ZrPtSe4 (P-3m1)

The starting structure is that of PtSe2 (P-3m1), with 1/2 of the Pt replaced by Zr in one ordered arrangement.

Structure relaxed by PBE+D3(BJ) in the program VASP.

Computing times, on virtual CPUs of a shared server
Method | k-points | One run
PBE+D3(BJ) (VASP) | 11×11×3 | 3.2 min on 1 CPU
r2SCAN (VASP) | 11×11×3 | 12 min on 1 CPU
One run is the wall time to compute the 6-atom cell from scratch, at fixed geometry with those k-points, plus any analysis of its bands, orbitals and charges, which differs between methods.

The density of states is a broadened average over interpolated bands, and can be 20% or more from the value at the Fermi level itself. The k-mesh alone can make changes of about 3% in the density of states, so its trend here is hardly resolved.

The crystal is trigonal, P-3m1 (No. 164), with a = 3.729 Å, c = 11.081 Å. Its sites are Se 2d (2/3, 1/3, 0.3828), 2d (1/3, 2/3, 0.1454); Zr 1a (0, 0, 0); Pt 1b (0, 0, 1/2).

Property | PBE+D3(BJ)
Formation energy (eV/atom) | −0.854
Volume per atom (Å³) | 22.24
Density of states at E_F (states/eV per atom) | 0.18

It has no band gap in PBE+D3(BJ), and the states at the Fermi level are mainly Se p and Zr d. The tight-binding model GFN1-xTB disagrees on the density of states at E_F, giving 0.37 states/eV per atom.